Relaxed structures: HfSiO4

In HfSiO4, every Hf atom was replaced by C, Ti, Zr or Sn. Each began in the structure of HfSiO4, and the atoms and the lattice relaxed within its symmetry.

HfSiO4 (P-3m1), unstable to distortion according to a learned potential, relaxed in PBE (GPAW):
{"group": "P-3m1", "cell": {"a": 5.584, "c": 10.247}, "sites": [["Hf", "2d", "1/3", "2/3", 0.099], ["O", "2d", "1/3", "2/3", 0.2936], ["O", "3e", 0, 0.5, 0], ["O", "3f", 0, 0.5, 0.5], ["Si", "2d", "1/3", "2/3", 0.4529]]}

HfSiO4 (P-3m1), unstable to distortion according to a learned potential, relaxed in RPBE (VASP):
{"group": "P-3m1", "cell": {"a": 5.583, "c": 10.229}, "sites": [["Hf", "2d", "1/3", "2/3", 0.0983], ["O", "2d", "1/3", "2/3", 0.2931], ["O", "3e", 0, 0.5, 0], ["O", "3f", 0, 0.5, 0.5], ["Si", "2d", "1/3", "2/3", 0.4527]]}

HfSiO4 (P-3m1), unstable to distortion according to a learned potential, relaxed in LAK (VASP):
{"group": "P-3m1", "cell": {"a": 5.502, "c": 10.146}, "sites": [["Hf", "2d", "1/3", "2/3", 0.0997], ["O", "2d", "1/3", "2/3", 0.2946], ["O", "3e", 0, 0.5, 0], ["O", "3f", 0, 0.5, 0.5], ["Si", "2d", "1/3", "2/3", 0.4534]]}

CSiO4 (P-3m1), unstable to distortion according to a learned potential, relaxed in PBE (GPAW):
{"group": "P-3m1", "cell": {"a": 4.911, "c": 8.113}, "sites": [["C", "2d", "1/3", "2/3", 0.0544], ["O", "2d", "1/3", "2/3", 0.2181], ["O", "3e", 0, 0.5, 0], ["O", "3f", 0, 0.5, 0.5], ["Si", "2d", "1/3", "2/3", 0.4171]]}

CSiO4 (P-3m1), unstable to distortion according to a learned potential, relaxed in RPBE (VASP):
{"group": "P-3m1", "cell": {"a": 4.931, "c": 8.099}, "sites": [["C", "2d", "1/3", "2/3", 0.0552], ["O", "2d", "1/3", "2/3", 0.22], ["O", "3e", 0, 0.5, 0], ["O", "3f", 0, 0.5, 0.5], ["Si", "2d", "1/3", "2/3", 0.4191]]}

TiSiO4 (P-3m1), unstable to distortion according to a learned potential, relaxed in PBE (GPAW):
{"group": "P-3m1", "cell": {"a": 5.487, "c": 9.559}, "sites": [["O", "2d", "1/3", "2/3", 0.277], ["O", "3e", 0, 0.5, 0], ["O", "3f", 0, 0.5, 0.5], ["Si", "2d", "1/3", "2/3", 0.4484], ["Ti", "2d", "1/3", "2/3", 0.0854]]}

TiSiO4 (P-3m1), unstable to distortion according to a learned potential, relaxed in RPBE (VASP):
{"group": "P-3m1", "cell": {"a": 5.493, "c": 9.608}, "sites": [["O", "2d", "1/3", "2/3", 0.2783], ["O", "3e", 0, 0.5, 0], ["O", "3f", 0, 0.5, 0.5], ["Si", "2d", "1/3", "2/3", 0.4487], ["Ti", "2d", "1/3", "2/3", 0.0864]]}

ZrSiO4 (P-3m1), unstable to distortion according to a learned potential, relaxed in PBE (GPAW) (doubtful):
{"group": "P-3m1", "cell": {"a": 5.567, "c": 10.265}, "sites": [["O", "2d", "1/3", "2/3", 0.2934], ["O", "3e", 0, 0.5, 0], ["O", "3f", 0, 0.5, 0.5], ["Si", "2d", "1/3", "2/3", 0.4526], ["Zr", "2d", "1/3", "2/3", 0.0989]]}

ZrSiO4 (P-3m1), unstable to distortion according to a learned potential, relaxed in RPBE (VASP):
{"group": "P-3m1", "cell": {"a": 5.579, "c": 10.342}, "sites": [["O", "2d", "1/3", "2/3", 0.2951], ["O", "3e", 0, 0.5, 0], ["O", "3f", 0, 0.5, 0.5], ["Si", "2d", "1/3", "2/3", 0.453], ["Zr", "2d", "1/3", "2/3", 0.1003]]}

SnSiO4 (P-3m1), unstable to distortion according to a learned potential, relaxed in RPBE (VASP):
{"group": "P-3m1", "cell": {"a": 5.614, "c": 9.953}, "sites": [["O", "2d", "1/3", "2/3", 0.2898], ["O", "3e", 0, 0.5, 0], ["O", "3f", 0, 0.5, 0.5], ["Si", "2d", "1/3", "2/3", 0.4532], ["Sn", "2d", "1/3", "2/3", 0.0956]]}

SnSiO4 (P-3m1), unstable to distortion according to a learned potential, relaxed in LAK (VASP):
{"group": "P-3m1", "cell": {"a": 5.534, "c": 9.901}, "sites": [["O", "2d", "1/3", "2/3", 0.2921], ["O", "3e", 0, 0.5, 0], ["O", "3f", 0, 0.5, 0.5], ["Si", "2d", "1/3", "2/3", 0.4542], ["Sn", "2d", "1/3", "2/3", 0.0988]]}

TiSiO4 (P-3m1), held on the lattice of HfSiO4, relaxed in PBE (GPAW):
{"group": "P-3m1", "cell": {"a": 5.584, "c": 10.247}, "sites": [["O", "2d", "1/3", "2/3", 0.2774], ["O", "3e", 0, 0.5, 0], ["O", "3f", 0, 0.5, 0.5], ["Si", "2d", "1/3", "2/3", 0.4445], ["Ti", "2d", "1/3", "2/3", 0.0862]]}

TiSiO4 (P-3m1), held on the lattice of HfSiO4, relaxed in RPBE (VASP):
{"group": "P-3m1", "cell": {"a": 5.583, "c": 10.229}, "sites": [["O", "2d", "1/3", "2/3", 0.2787], ["O", "3e", 0, 0.5, 0], ["O", "3f", 0, 0.5, 0.5], ["Si", "2d", "1/3", "2/3", 0.4453], ["Ti", "2d", "1/3", "2/3", 0.0869]]}
